Tetragonal EuCo9Ge2 from first principles

The starting structure is that of EuCo9Si2 (I41/amd), with Si replaced by Ge.

Method
VASP relaxed the atoms and the lattice in PBE+U, with PBE PAW potentials (Co, Ge_d, Eu), a 520 eV cutoff, Gaussian smearing of 0.1 eV, U = 6 eV on Eu f and 5×5×5 k-points along the computed cell's own vectors. The spins are collinear and spin–orbit coupling is left out, so no moment has an orbital part. An atom's moment is the part within a sphere round it, so the atoms' moments needn't add up to the cell's. In a test, such moments on V to Ni lay typically 0.2 to 0.4 μB from measured ordered moments.

Computing times, on virtual CPUs of a shared Intel Xeon server
Method | k-points | Work | Runs | Total CPU time
PBE+U (VASP) | 5×5×5 | 1 cell of 24 atoms, relaxed | 3 | 23 h
A total includes any relaxation, mostly from another method's geometry, and further runs for band edges, spin states, other properties or references, whose cells and meshes can differ.

The PBE+U formation energy is against the pure elements, each relaxed by the same method, and has no fitted corrections. In a test on known compounds, such values lay typically 0.05 eV per atom from measured enthalpies, and over 0.18 in one case of ten. It doesn't show whether the crystal is stable against other compounds.

Results
Property | Method and value
Net spin moment of the 24-atom cell | PBE+U gives 7.61 μB
Formation energy | PBE+U gives −0.050 eV/atom
Volume | PBE+U gives 13.01 Å³ per atom

In PBE+U the state given has antiparallel spins that don't cancel, and no gap or one of under 0.1 eV. Its spins started with sizes of 2.5 μB on Co and 7 μB on Eu. The crystal was relaxed from a start with the spin of Eu opposed to those of the 3d metals. No other order was tried, so the true one is left open. The relaxation kept the symmetry of the atoms and their starting spins. Any distortions of under 0.02 Å were then averaged out.

Structure
The crystal is tetragonal (I41/amd). Its 24-atom cell in extended XYZ format, in Å:
24
Lattice="-4.9288 4.9288 3.2127 4.9288 -4.9288 3.2127 4.9288 4.9288 -3.2127" pbc="T T T"
Co 0 4.929 1.606
Co 0 0 0
Co 3.703 -2.868 1.966
Co 3.703 2.868 1.966
Co 2.061 3.703 0.36
Co 2.061 6.155 0.36
Co 6.155 -2.868 1.966
Co 6.155 2.868 1.966
Co 2.868 -1.226 3.572
Co 2.868 1.226 3.572
Co 1.226 2.868 2.853
Co 6.155 2.061 -0.36
Co 7.797 1.226 1.247
Co 7.797 -1.226 1.247
Co -1.226 2.868 2.853
Co 3.703 2.061 -0.36
Co 2.061 1.226 1.247
Co 2.061 -1.226 1.247
Ge 2.464 4.929 2.41
Ge 0 2.464 0.803
Ge 0 7.393 0.803
Ge -2.464 4.929 2.41
Eu 0 0 3.213
Eu 4.929 0 1.606

Spin moments in μB, in the same order of atoms:
PBE+U: 1.08 1.08 1.28 1.28 1.28 1.28 1.28 1.28 1.28 1.28 1.28 1.28 1.28 1.28 1.28 1.28 1.28 1.28 −0.09 −0.09 −0.09 −0.09 −6.69 −6.69